Relaxed structures from a DFT study of Si on O's site in ZnInGaO4 (R3m)

They can include metastable forms and reference structures, such as a clean host or a free molecule. Learned potentials proposed many of the starting structures, and made any amorphous part.

A periodic cell (Ga25In25O99SiZn25, charge +6), relaxed in r2SCAN:
175
Lattice="-8.2766 -4.7785 8.5883 0 9.557 8.5883 -8.2766 4.7785 -8.5883" pbc="T T T"
Zn -8.098 4.721 -8.314
O -8.102 4.715 -6.195
Ga -9.889 3.809 -6.053
Ga -8.235 6.695 -6.01
Ga -6.564 3.807 -5.675
O -9.855 3.859 -4.128
O -8.268 6.624 -4.088
O -6.573 3.829 -3.87
In -9.916 1.938 -3.072
In -13.245 1.973 -3.094
In -11.581 4.783 -3.077
In -9.95 7.619 -3.068
In -8.386 10.475 -3.112
In -6.642 7.66 -3.018
In -6.62 1.881 -2.871
In -8.294 4.786 -2.875
In -3.315 1.884 -2.849
In -4.966 4.807 -2.736
O -11.613 2.856 -2.013
O -9.978 5.748 -1.97
O -8.296 8.642 -2.004
O -8.325 2.836 -1.924
O -4.959 2.828 -1.856
O -6.655 5.803 -1.891
Zn -11.546 2.966 -0.062
Zn -8.319 2.822 0.046
Zn -9.927 5.748 -0.012
Zn -8.289 8.57 -0.036
Zn -4.971 8.581 -0.026
Zn -4.956 2.825 0.111
Zn -6.631 5.747 0.077
Zn -3.291 5.741 0.089
Zn -6.692 11.319 0.15
Zn -13.237 0.392 0.508
O -6.652 1.868 0.53
O -3.247 1.868 0.528
O -11.586 4.823 0.542
O -8.301 4.753 0.532
O -4.961 4.774 0.528
O -9.948 7.657 0.528
O -10.031 1.87 0.553
O -6.626 7.686 0.556
O -8.331 10.492 0.552
O -13.265 2.21 0.689
O -10.114 -0.069 2.338
O -3.268 -0.053 2.45
O -6.657 -0.049 2.427
O -4.957 2.826 2.422
O -6.621 5.736 2.447
O -3.312 5.732 2.432
Ga -13.177 7.626 2.409
O -6.615 11.576 2.394
Ga -4.97 -0.966 2.489
Ga -8.349 -0.924 2.453
O -13.243 -0.016 2.499
Ga -9.979 1.883 2.533
Ga -6.633 1.873 2.483
Ga -3.289 1.876 2.493
O -8.318 2.809 2.454
O -1.61 2.838 2.469
Ga -8.265 4.739 2.47
Ga -14.925 4.849 2.521
Ga -11.56 4.813 2.496
Ga -4.969 4.754 2.493
Ga -1.662 4.767 2.506
O -13.235 5.714 2.483
O -9.909 5.738 2.515
Ga -9.892 7.642 2.46
Ga -3.35 7.642 2.49
Ga -6.624 7.65 2.522
O -11.534 8.634 2.55
O -8.272 8.622 2.514
O -4.979 8.638 2.523
Ga -11.596 10.546 2.458
Ga -8.292 10.516 2.548
O -9.93 11.477 2.485
O -11.57 2.922 2.611
O -14.924 2.952 2.645
Ga -4.965 10.527 2.574
Ga -13.249 2.087 2.683
Ga -11.625 -0.968 2.883
O -13.101 7.552 4.334
O -4.978 -0.925 4.431
O -8.359 -0.797 4.405
O -6.613 1.898 4.415
O -3.305 1.889 4.425
O -8.216 4.716 4.401
O -4.971 4.743 4.422
O -1.714 4.746 4.442
O -9.867 7.582 4.445
O -3.417 7.57 4.433
O -11.611 10.6 4.431
O -9.951 1.849 4.478
O -11.545 4.83 4.502
O -14.938 4.888 4.53
O -6.636 7.628 4.463
O -8.221 10.55 4.473
O -4.952 10.569 4.505
O -13.248 1.871 4.559
O -11.619 -0.957 4.703
In -14.783 8.559 4.997
In -11.469 8.651 5.231
In -8.297 -2.664 5.359
In -9.818 5.676 5.401
In -1.824 8.518 5.389
In -6.609 0.044 5.511
In -8.259 2.843 5.482
In -4.966 2.845 5.499
In -13.215 5.687 5.472
In -6.609 5.706 5.498
In -3.365 5.685 5.536
In -8.251 8.597 5.54
In -5.007 8.582 5.533
In -11.569 2.873 5.558
In -9.93 0.046 5.701
O -13.273 9.387 6.411
O -9.961 9.542 6.521
O -6.648 -1.916 6.561
O -8.235 0.986 6.617
O -4.962 0.951 6.588
O -6.622 3.804 6.556
O -3.323 3.799 6.578
O -13.238 3.853 6.595
O -9.908 3.857 6.563
O -8.311 6.65 6.565
O -4.991 6.662 6.587
O -1.661 6.704 6.57
O -6.621 9.503 6.638
O -3.289 9.477 6.618
O -9.85 -1.94 6.651
O -11.557 1.022 6.708
O -14.512 7.032 6.717
O -12.015 7.004 6.75
Si -13.277 8.065 7.438
Zn -6.669 -1.791 8.527
Zn -4.968 0.956 8.544
Zn -9.922 3.809 8.511
Zn -6.627 3.832 8.486
Zn -3.303 3.835 8.52
Zn -8.271 6.682 8.509
Zn -4.989 6.679 8.534
Zn -1.685 6.691 8.544
Zn -9.969 9.579 8.472
Zn -9.869 -1.935 8.641
Zn -8.28 1.008 8.568
O -12.069 8.514 8.61
O -14.602 8.613 8.56
Zn -6.625 9.511 8.613
Zn -3.269 9.511 8.607
Zn -11.494 6.548 8.711
O -8.171 -2.917 9.147
O -9.875 -0.006 9.142
O -11.562 2.923 9.144
O -4.981 2.906 9.115
O -6.656 5.716 9.133
O -3.329 5.744 9.108
O -8.377 8.576 9.095
O -4.945 8.568 9.124
O -1.522 8.607 9.093
O -6.652 0.062 9.158
O -8.269 2.92 9.151
O -13.236 5.727 9.168
O -9.875 5.694 9.185
Ga -6.646 5.771 11.044
O -11.563 6.766 11.04
Ga -8.316 2.893 11.058
O -5.002 6.671 11.112
O -8.304 1.019 11.182
O -9.953 3.835 11.233
Ga -9.915 5.735 11.151
O -8.297 6.718 11.187
O -6.627 3.831 11.257
O -6.686 5.79 13.105
O -8.313 2.904 13.174
O -9.906 5.72 13.162

A periodic cell (Ga25In25O99SiZn25, charge +5, atomic moments summing to 0.6 μB), relaxed in r2SCAN:
175
Lattice="-8.2766 -4.7785 8.5883 0 9.557 8.5883 -8.2766 4.7785 -8.5883" pbc="T T T"
O -8.139 4.808 -6.255
Ga -9.939 3.816 -6.037
Ga -8.243 6.687 -5.849
Ga -6.591 3.841 -5.727
O -9.845 3.878 -4.115
O -8.259 6.653 -4.003
O -6.609 3.848 -3.916
In -13.204 1.887 -3.079
In -9.912 1.919 -3.088
In -3.363 1.88 -3.108
In -11.586 4.785 -3.058
In -8.282 10.529 -3.051
In -6.624 1.896 -2.909
In -4.928 4.794 -2.884
In -9.936 7.659 -2.941
In -6.607 7.656 -2.943
In -8.287 4.788 -2.821
O -11.608 2.871 -2.014
O -8.272 8.641 -1.959
O -8.306 2.836 -1.93
O -4.887 2.843 -1.936
O -9.98 5.738 -1.929
O -6.591 5.758 -1.896
Zn -13.103 0.053 -0.061
Zn -11.521 2.903 -0.041
Zn -8.282 2.861 0.041
Zn -4.979 2.863 0.039
Zn -9.951 5.743 0.047
Zn -8.284 8.599 0.013
Zn -6.647 11.386 -0.036
Zn -6.613 5.746 0.075
Zn -14.67 3.023 0.211
Zn -1.853 2.99 0.23
Zn -8.096 13.945 0.207
O -9.945 1.893 0.548
O -6.617 1.896 0.538
O -8.285 4.778 0.54
O -4.931 4.771 0.549
O -9.942 7.664 0.542
O -6.613 7.679 0.545
O -8.299 10.536 0.548
O -13.184 1.89 0.561
O -3.327 1.853 0.584
O -11.621 4.772 0.555
O -6.634 11.627 2.321
Ga -8.279 -0.857 2.37
O -13.294 -0.059 2.398
O -1.573 2.828 2.409
O -14.928 2.853 2.407
Ga -11.579 -0.967 2.503
Ga -4.973 -0.965 2.5
O -9.959 0.009 2.49
O -6.603 0.009 2.468
Ga -9.94 1.93 2.506
Ga -6.609 1.929 2.502
O -11.607 2.862 2.513
O -8.276 2.864 2.476
O -4.941 2.864 2.496
Ga -11.592 4.783 2.523
Ga -8.276 4.787 2.507
Ga -4.957 4.784 2.523
O -13.245 5.745 2.516
O -9.94 5.738 2.474
O -6.61 5.743 2.461
O -3.294 5.741 2.481
Ga -13.227 7.65 2.498
Ga -9.926 7.656 2.501
Ga -6.62 7.663 2.503
Ga -3.326 7.656 2.498
O -11.587 8.612 2.496
O -8.273 8.636 2.486
O -4.966 8.643 2.487
Ga -11.579 10.511 2.497
Ga -8.282 10.539 2.515
Ga -4.997 10.544 2.485
O -9.935 11.483 2.523
O -3.32 -0.028 2.572
Ga -13.224 1.889 2.567
Ga -3.314 1.884 2.57
Ga -14.901 4.834 2.568
Ga -1.635 4.82 2.566
O -8.277 -0.823 4.385
O -6.613 1.935 4.445
O -8.269 4.79 4.437
O -3.325 7.647 4.441
O -9.919 7.653 4.435
O -6.621 7.652 4.435
O -8.211 10.571 4.446
O -5.042 10.564 4.431
O -11.539 -0.973 4.517
O -5.055 -0.996 4.514
O -13.271 1.856 4.484
O -9.931 1.934 4.451
O -3.269 1.926 4.485
O -14.905 4.757 4.492
O -11.589 4.778 4.46
O -4.955 4.785 4.454
O -1.648 4.751 4.481
O -13.235 7.653 4.457
O -11.579 10.518 4.453
In -9.915 0.066 5.504
In -6.627 0.071 5.511
In -11.58 2.883 5.528
In -8.27 2.901 5.507
In -4.96 2.886 5.531
In -13.228 5.741 5.523
In -9.924 5.742 5.502
In -6.618 5.743 5.508
In -3.32 5.738 5.534
In -14.852 8.598 5.497
In -11.558 8.597 5.49
In -8.27 8.613 5.487
In -4.985 8.601 5.487
In -1.71 8.592 5.503
O -8.275 6.704 6.54
O -8.271 0.931 6.586
O -4.983 0.938 6.591
O -11.519 0.953 6.632
O -13.217 3.842 6.6
O -9.921 3.829 6.569
O -6.62 3.827 6.568
O -3.327 3.845 6.609
O -14.91 6.748 6.611
O -11.587 6.711 6.561
O -4.963 6.71 6.565
O -1.648 6.734 6.59
O -6.609 9.526 6.596
O -13.282 9.576 6.606
O -9.928 9.572 6.551
O -3.291 9.582 6.569
O -9.6 -2.12 6.683
O -6.918 -2.11 6.702
Si -8.262 -2.903 7.266
Zn -9.925 3.815 8.516
Zn -6.619 3.816 8.513
Zn -11.599 6.696 8.501
Zn -8.275 6.699 8.465
Zn -4.952 6.705 8.512
Zn -3.299 9.531 8.542
Zn -9.926 9.575 8.5
Zn -11.589 1.007 8.618
Zn -8.271 1.018 8.552
Zn -4.939 1.012 8.561
Zn -13.239 3.833 8.569
Zn -3.315 3.835 8.574
Zn -1.69 6.665 8.556
Zn -6.577 9.551 8.551
O -8.253 -2.891 8.879
O -11.582 2.907 9.128
O -8.272 2.897 9.123
O -4.974 2.893 9.128
O -3.322 5.748 9.126
O -13.253 5.767 9.111
O -9.928 5.756 9.066
O -6.633 5.751 9.067
O -11.573 8.595 9.116
O -8.277 8.6 9.069
O -4.933 8.598 9.124
O -9.897 0.059 9.163
O -6.628 0.085 9.162
O -1.63 8.601 9.164
Ga -10.005 5.7 10.955
Ga -6.547 5.701 10.958
Ga -8.273 2.905 11.087
O -9.933 3.822 11.07
O -6.614 3.823 11.086
O -11.607 6.702 11.077
O -8.278 6.702 11.11
O -4.953 6.697 11.076
O -8.27 1.011 11.152
O -10.029 5.695 12.973
O -6.534 5.697 12.985
O -8.278 2.979 13.107
In -8.282 6.715 13.268
O -8.259 5.093 15.306

A periodic cell (Ga9In9O35SiZn9, charge +6), relaxed in r2SCAN:
63
Lattice="-4.966 -8.6013 0 4.966 -8.6013 0 -1.6553 -4.7785 8.5883" pbc="T T T"
Zn -0.049 -5.724 0.013
Zn 1.614 -8.671 0.06
Zn -1.696 -8.611 0.057
O -0.065 -14.341 0.186
Zn 0.239 -11.343 0.195
Zn 3.106 -6.147 0.285
Zn -3.015 -5.649 0.299
O 1.83 -12.353 0.641
O -3.366 -9.536 0.551
O -0.038 -9.531 0.605
O 3.309 -9.542 0.59
O -0.032 -3.839 0.576
O -1.584 -6.761 0.653
O 1.478 -6.799 0.66
O -3.171 -11.548 2.246
O -0.121 -11.579 2.287
O -0.003 -17.039 2.405
O -1.662 -14.317 2.391
O 1.592 -14.393 2.473
Ga 1.628 -12.446 2.549
Ga -3.316 -9.571 2.5
Ga 3.322 -9.512 2.521
Ga 0.065 -3.851 2.501
Ga -0.063 -9.604 2.558
O -1.681 -8.635 2.593
Ga -1.649 -6.736 2.628
Ga 1.58 -6.714 2.64
O -0.018 -5.744 2.614
O 3.338 -11.471 2.725
O 1.61 -8.63 2.675
Ga -0.032 -15.228 2.824
Ga -1.673 -12.456 2.822
O -3.365 -9.68 4.442
O -1.601 -18.088 4.482
O 1.485 -12.475 4.459
O -4.784 -12.437 4.458
O -0.045 -9.718 4.495
O -1.685 -6.684 4.549
O -3.205 -15.244 4.572
O -1.663 -12.433 4.629
O -0.126 -15.246 4.677
In 3.317 -11.606 5.029
In 1.568 -8.605 5.287
In 0.085 -17.201 5.431
In -1.672 -8.634 5.53
In -0.003 -5.746 5.595
In -1.695 -14.257 5.728
In 1.658 -14.33 5.672
In -3.323 -11.476 5.674
In -0.022 -11.494 5.686
O 1.869 -10.509 6.606
O -3.338 -7.69 6.593
O 0.05 -7.718 6.601
O -1.655 -4.654 6.566
O -0.261 -19.054 6.676
O -3.356 -13.384 6.696
O -0.001 -13.38 6.712
O -1.691 -10.5 6.654
O -1.766 -16.898 7.016
Si -1.707 -18.529 7.271
Zn -3.241 -7.606 8.531
Zn -0.219 -7.543 8.501
Zn -1.675 -4.915 8.476

A periodic cell (Ga25In25O99SiZn25, charge +6), relaxed in r2SCAN:
175
Lattice="-8.2766 -4.7785 8.5883 0 9.557 8.5883 -8.2766 4.7785 -8.5883" pbc="T T T"
O -8.371 4.693 -6.298
Ga -6.581 3.836 -5.987
Ga -8.284 6.701 -6.043
Ga -9.919 3.793 -5.727
O -6.683 3.808 -4.089
O -8.274 6.611 -4.121
O -9.91 3.788 -3.916
In -8.28 10.35 -3.512
In -4.939 4.795 -3.059
In -9.955 7.59 -3.074
In -13.23 1.942 -3.025
In -3.299 1.945 -3.01
In -6.583 7.617 -3.05
In -6.596 1.938 -2.884
In -11.598 4.788 -2.889
In -8.246 4.787 -2.87
In -9.938 1.911 -2.754
O -8.276 8.648 -2.071
O -11.638 2.873 -1.885
O -8.24 2.89 -1.857
O -4.928 2.904 -1.949
O -9.922 5.776 -1.913
O -6.575 5.76 -1.949
Si -8.314 12.085 -1.312
Zn -8.266 8.288 -0.175
Zn -13.088 0.071 -0.056
Zn -3.627 0.16 -0.097
Zn -6.655 0.007 0.048
Zn -4.969 2.922 0.023
Zn -6.575 5.738 0.025
Zn -9.923 -0.007 0.092
Zn -11.586 2.887 0.09
Zn -8.255 2.899 0.114
Zn -9.936 5.739 0.062
Zn -16.2 0.214 0.155
O -8.322 11.485 0.193
Zn -10.108 10.988 0.264
O -3.289 1.925 0.54
O -9.953 7.732 0.547
O -13.265 1.919 0.571
O -9.926 1.916 0.559
O -6.58 1.911 0.56
O -11.598 4.815 0.556
O -8.253 4.839 0.56
O -4.938 4.805 0.567
O -6.604 7.694 0.55
O -3.175 -0.106 2.302
O -8.284 8.8 2.342
O -6.643 11.429 2.431
O -9.913 11.49 2.378
Ga -4.941 -0.97 2.546
Ga -8.257 -0.924 2.512
O -9.923 0.012 2.49
O -6.575 0.003 2.494
Ga -13.227 1.918 2.544
Ga -9.919 1.927 2.532
Ga -6.6 1.924 2.522
Ga -3.292 1.878 2.517
O -14.9 2.857 2.532
O -11.581 2.885 2.48
O -8.257 2.896 2.471
O -4.924 2.858 2.492
O -1.654 2.855 2.497
Ga -14.854 4.756 2.478
Ga -11.551 4.798 2.519
Ga -8.257 4.818 2.524
Ga -4.973 4.783 2.518
Ga -1.697 4.759 2.462
O -13.224 5.726 2.501
O -3.317 5.736 2.507
O -9.91 5.805 2.469
O -6.608 5.796 2.497
Ga -13.239 7.617 2.519
Ga -3.315 7.626 2.506
Ga -9.909 7.71 2.542
Ga -6.637 7.703 2.532
Ga -11.566 -0.953 2.567
O -13.217 0.009 2.617
O -11.602 8.591 2.572
O -4.953 8.59 2.557
Ga -11.668 10.476 2.643
Ga -4.908 10.481 2.606
Ga -8.266 10.579 2.854
O -8.257 -0.843 4.447
O -1.783 4.718 4.446
O -5.016 4.757 4.45
O -11.548 -0.952 4.512
O -4.894 -0.921 4.484
O -3.308 1.813 4.454
O -13.215 1.935 4.491
O -9.918 1.937 4.465
O -6.614 1.931 4.454
O -14.766 4.752 4.46
O -11.515 4.777 4.455
O -8.274 4.797 4.454
O -13.194 7.561 4.504
O -3.356 7.57 4.503
O -9.86 7.703 4.48
O -6.693 7.702 4.472
O -4.982 10.532 4.53
O -11.524 10.552 4.538
O -8.302 10.568 4.671
In -14.794 8.622 5.322
In -1.758 8.633 5.316
In -8.271 -2.685 5.446
In -6.597 0.052 5.528
In -8.265 2.888 5.523
In -4.981 2.858 5.516
In -13.137 5.676 5.516
In -9.898 5.746 5.534
In -6.643 5.737 5.519
In -3.399 5.672 5.495
In -5.007 8.594 5.544
In -9.923 0.056 5.559
In -11.553 2.875 5.552
In -11.542 8.596 5.562
In -8.272 8.597 5.691
O -9.887 -1.904 6.611
O -6.627 -1.892 6.593
O -11.576 0.978 6.615
O -8.256 0.986 6.592
O -4.982 0.991 6.637
O -9.909 3.841 6.601
O -6.617 3.834 6.594
O -3.312 3.82 6.59
O -13.233 3.852 6.616
O -11.581 6.688 6.616
O -8.264 6.668 6.636
O -4.961 6.677 6.596
O -1.428 6.692 6.631
O -13.272 9.535 6.566
O -3.271 9.516 6.609
O -15.156 6.781 6.659
O -9.952 9.518 6.707
O -6.586 9.551 6.672
Zn -8.278 0.981 8.518
Zn -3.406 3.712 8.535
Zn -9.914 3.817 8.535
Zn -6.658 3.812 8.534
Zn -5.081 6.673 8.54
Zn -9.928 -1.868 8.563
Zn -6.57 -1.839 8.555
Zn -11.574 0.976 8.566
Zn -4.982 0.963 8.596
Zn -13.188 3.795 8.566
Zn -11.485 6.688 8.575
Zn -8.278 6.668 8.591
Zn -14.542 6.795 8.851
O -8.253 -2.775 9.146
O -9.9 0.03 9.138
O -6.657 0.036 9.151
O -11.544 2.881 9.161
O -8.284 2.856 9.203
O -5.033 2.869 9.171
O -3.498 5.634 9.212
O -13.104 5.677 9.2
O -9.9 5.691 9.182
O -6.649 5.689 9.181
O -4.98 8.541 9.157
O -11.582 8.564 9.185
O -8.265 8.564 9.156
O -14.7 8.677 9.211
Ga -8.279 2.876 11.105
Ga -9.913 5.747 11.114
Ga -6.651 5.739 11.112
O -11.556 6.681 11.182
O -8.276 6.712 11.163
O -5.002 6.676 11.191
O -8.278 0.932 11.289
O -9.943 3.829 11.264
O -6.611 3.823 11.254
O -8.277 2.894 13.111
O -9.863 5.775 13.133
O -6.69 5.769 13.13
O -8.395 4.151 15.612

A periodic cell (Ga9In9O35SiZn9, charge +6), relaxed in r2SCAN:
63
Lattice="-4.966 -8.6013 0 4.966 -8.6013 0 -1.6553 -4.7785 8.5883" pbc="T T T"
Zn -1.35 -8.37 0.207
Zn 0.201 -11.39 0.279
O -3.237 -9.683 0.273
Zn 1.801 -3.716 0.36
O 0.074 -15.382 0.513
O 3.412 -9.557 0.541
O 1.666 -6.632 0.55
O 1.743 -12.399 0.574
O 0.173 -9.482 0.573
O -1.682 -6.558 0.559
O -0.033 -3.894 0.592
O -1.604 -14.185 2.313
O -3.142 -11.57 2.275
O -1.648 -8.611 2.305
O -0.06 -11.484 2.393
Ga -3.23 -9.622 2.445
O 0.123 -17.244 2.516
Ga 0.033 -15.303 2.469
O 1.616 -14.297 2.529
Ga 0.037 -9.52 2.536
Ga 3.383 -9.543 2.485
Ga -1.725 -6.67 2.492
Ga 1.725 -6.661 2.498
Ga -0.004 -3.793 2.53
Ga 1.691 -12.41 2.567
O 3.338 -11.44 2.591
O 1.716 -8.571 2.6
O 0.022 -5.743 2.69
Ga -1.583 -12.412 2.888
O -3.178 -9.671 4.363
O -1.773 -6.793 4.39
O -1.609 -18.079 4.507
O -3.156 -15.276 4.51
O -0.093 -15.308 4.464
O 1.6 -12.355 4.496
O -4.811 -12.296 4.453
O -0.081 -9.57 4.457
O -1.716 -12.41 4.699
In -0.099 -5.685 5.028
In 0.167 -17.263 5.282
In 1.594 -8.648 5.294
In 1.651 -14.318 5.518
In 3.324 -11.433 5.522
In -1.69 -8.596 5.545
In -1.586 -14.306 5.562
In -3.317 -11.377 5.665
In 0.028 -11.441 5.677
O -1.573 -4.778 6.442
O -3.362 -7.66 6.537
O -0.044 -7.367 6.491
O 0.006 -13.41 6.633
O -1.641 -10.467 6.637
O -4.967 -10.441 6.577
O 1.664 -10.382 6.611
O -3.319 -13.898 6.862
Si -4.13 -15.136 7.592
O -3.209 -16.407 8.123
Zn -1.627 -4.818 8.404
Zn -0.034 -19.039 8.536
Zn 1.749 -10.82 8.482
Zn -3.269 -7.621 8.501
Zn 0.149 -13.367 8.585
Zn -1.683 -10.545 8.56

A periodic cell (Ga25In25O99SiZn25, charge +6), relaxed in r2SCAN:
175
Lattice="-8.2766 -4.7785 8.5883 0 9.557 8.5883 -8.2766 4.7785 -8.5883" pbc="T T T"
O -8.347 4.731 -6.186
Ga -6.579 3.799 -6.009
Ga -8.242 6.722 -5.973
Ga -9.873 3.813 -5.626
O -6.666 3.851 -4.096
O -8.306 6.648 -4.083
O -9.927 3.839 -3.841
In -6.601 7.66 -3.058
In -8.257 10.506 -3.056
In -13.226 1.903 -3.015
In -6.665 1.915 -3.038
In -4.959 4.805 -3.03
In -9.925 7.645 -2.954
In -9.928 1.886 -2.844
In -11.601 4.786 -2.789
In -8.239 4.804 -2.831
O -4.897 2.836 -2.093
O -6.563 5.772 -1.951
O -8.258 8.629 -1.983
O -11.633 2.831 -1.89
O -8.23 2.848 -1.902
O -9.916 5.778 -1.88
Si -2.471 1.027 -0.965
Zn -9.915 11.073 -0.167
Zn -4.976 2.84 -0.104
Zn -14.807 2.922 -0.03
Zn -6.574 5.716 0.021
Zn -8.233 8.556 -0.015
Zn -8.228 2.848 0.067
Zn -11.586 2.86 0.08
Zn -13.258 5.755 0.063
Zn -9.92 5.761 0.085
Zn -16.384 0.072 0.322
O -3.222 1.759 0.273
O -6.551 1.848 0.539
O -9.909 1.886 0.528
O -4.905 4.716 0.516
O -11.598 4.793 0.534
O -8.247 4.781 0.526
O -6.598 7.634 0.531
O -9.939 7.714 0.533
O -8.25 10.519 0.523
O -13.262 1.874 0.569
O -9.943 11.638 2.32
O -3.188 -0.103 2.369
O -4.84 2.77 2.389
O -11.58 2.87 2.443
O -8.212 2.859 2.438
O -1.684 2.855 2.402
O -9.912 5.758 2.44
O -11.574 8.672 2.442
Ga -5.008 10.48 2.445
Ga -11.558 -0.929 2.477
Ga -8.294 -0.949 2.494
O -13.224 -0.02 2.536
O -9.917 0.024 2.499
Ga -13.229 1.912 2.537
Ga -9.901 1.947 2.477
Ga -6.565 1.89 2.505
Ga -4.933 4.723 2.483
Ga -14.89 4.798 2.54
Ga -11.576 4.79 2.504
Ga -8.246 4.784 2.483
O -13.24 5.747 2.453
O -6.568 5.708 2.453
O -3.316 5.741 2.526
Ga -6.627 7.624 2.482
Ga -3.352 7.634 2.461
Ga -13.206 7.656 2.489
Ga -9.918 7.679 2.493
O -8.261 8.64 2.469
O -4.979 8.588 2.45
Ga -8.287 10.539 2.516
O -6.634 11.478 2.458
Ga -5.048 -1.025 2.635
O -6.636 -0.029 2.557
O -14.878 2.886 2.579
Ga -1.659 4.83 2.573
Ga -11.591 10.559 2.563
Ga -3.258 1.837 2.658
O -9.911 2.025 4.411
O -4.977 4.7 4.43
O -11.573 4.785 4.434
O -8.274 4.785 4.416
O -13.112 7.602 4.424
O -6.676 7.612 4.42
O -9.929 7.66 4.426
O -5.116 10.427 4.398
O -11.499 -0.87 4.474
O -8.345 -0.875 4.506
O -4.915 -0.926 4.529
O -3.275 1.825 4.537
O -13.213 1.911 4.479
O -6.58 1.923 4.452
O -1.664 4.75 4.493
O -14.876 4.807 4.486
O -3.462 7.628 4.461
O -11.52 10.566 4.492
O -8.354 10.571 4.453
In -3.456 11.498 5.076
In -1.785 8.491 5.303
In -8.254 -2.761 5.363
In -9.93 0.192 5.442
In -14.729 8.5 5.396
In -11.582 2.911 5.535
In -8.25 2.913 5.502
In -13.2 5.714 5.543
In -9.92 5.742 5.484
In -6.641 5.713 5.478
In -3.369 5.686 5.494
In -11.532 8.603 5.533
In -8.299 8.599 5.492
In -5.096 8.565 5.502
In -6.612 0.042 5.563
In -4.963 2.857 5.583
O -3.382 9.773 6.528
O -6.683 -1.921 6.578
O -11.542 0.962 6.591
O -8.293 0.979 6.591
O -13.228 3.832 6.602
O -9.91 3.844 6.575
O -6.624 3.839 6.595
O -3.323 3.845 6.632
O -14.884 6.729 6.586
O -11.557 6.688 6.576
O -8.274 6.684 6.565
O -4.997 6.685 6.577
O -1.709 6.732 6.551
O -13.239 9.527 6.583
O -9.912 9.508 6.641
O -6.648 9.542 6.593
O -5.013 0.979 6.675
O -9.878 -2.568 6.885
O -1.603 9.284 8.201
Zn -9.933 3.835 8.511
Zn -6.66 3.816 8.538
Zn -5.13 6.558 8.505
Zn -14.86 6.686 8.548
Zn -11.562 6.678 8.505
Zn -8.312 6.676 8.5
Zn -11.593 0.989 8.551
Zn -8.236 1.046 8.55
Zn -13.236 3.82 8.555
Zn -3.345 3.828 8.603
Zn -9.903 9.532 8.598
Zn -6.637 9.527 8.552
Zn -13.183 9.551 8.555
Zn -9.679 -1.689 8.797
O -11.557 2.887 9.12
O -5.007 2.919 9.14
O -13.2 5.755 9.118
O -3.366 5.865 9.141
O -14.845 8.595 9.136
O -11.567 8.551 9.148
Zn -3.219 8.644 9.057
O -8.164 -2.811 9.213
O -6.668 0.015 9.159
O -9.903 0.128 9.173
O -8.3 2.916 9.18
O -9.938 5.729 9.183
O -6.72 5.694 9.198
O -8.259 8.544 9.153
O -5.048 8.451 9.226
Ga -8.276 2.877 11.112
Ga -9.921 5.706 11.085
Ga -6.662 5.691 11.135
O -8.276 0.995 11.19
O -6.618 3.8 11.226
O -5.025 6.634 11.226
O -9.958 3.801 11.254
O -11.584 6.674 11.292
O -8.291 6.693 11.271
O -9.883 5.686 13.149
O -8.261 2.942 13.163
O -6.677 5.666 13.175

A periodic cell (Ga9In9O35SiZn9, charge +6), relaxed in r2SCAN:
63
Lattice="-4.966 -8.6013 0 4.966 -8.6013 0 -1.6553 -4.7785 8.5883" pbc="T T T"
Zn -0.043 -5.751 0.04
Zn -3.329 -11.446 0.098
Zn -0.059 -11.57 0.216
Zn -1.614 -3.011 0.224
O -0.043 -15.414 0.395
Zn 1.582 -8.387 0.416
O 1.644 -12.562 0.593
O -1.667 -12.507 0.595
O -3.502 -9.485 0.587
O -1.721 -6.686 0.585
O 0.021 -3.87 0.571
O 1.694 -6.558 0.697
Ga -0.024 -15.341 2.217
O -1.511 -8.736 2.206
O 0.003 -11.363 2.356
O 3.324 -11.337 2.359
O 1.637 -8.669 2.414
Ga -1.644 -12.398 2.544
Ga 1.645 -12.39 2.507
O -3.292 -11.46 2.451
Ga -3.282 -9.563 2.502
Ga -1.615 -6.789 2.488
Ga 0.024 -3.816 2.547
Ga 1.64 -6.648 2.621
O -0.021 -5.738 2.562
O -0.101 -17.135 2.794
O -1.534 -14.397 2.837
O 1.532 -14.45 2.803
Ga 0.001 -9.574 2.842
Ga 3.248 -9.556 2.832
O 1.673 -12.259 4.383
O -3.167 -9.514 4.435
O -1.564 -6.905 4.42
O -4.969 -12.388 4.452
O -1.619 -12.29 4.455
O 1.602 -6.832 4.512
O 0.013 -9.537 4.643
O -1.785 -18.15 4.655
In 1.854 -14.265 5.069
In 0.056 -17.364 5.333
In -1.835 -14.229 5.269
In 0 -5.745 5.52
In -3.303 -11.457 5.554
In 0.011 -11.471 5.602
In 3.331 -11.487 5.627
In -1.635 -8.618 5.726
In 1.626 -8.601 5.768
O 0.076 -13.704 6.14
O -1.168 -15.994 6.384
O -1.69 -4.84 6.437
O 1.322 -16.016 6.468
O -3.322 -13.387 6.577
O 1.642 -10.566 6.641
O -4.934 -10.501 6.558
O -1.659 -10.545 6.671
O 0.002 -7.604 6.716
Si 0.088 -14.995 7.219
O -1.165 -14.561 8.305
O 1.318 -14.474 8.396
Zn 3.152 -13.533 8.351
Zn -3.507 -13.336 8.513
Zn -4.97 -10.571 8.474
Zn 1.64 -10.519 8.537
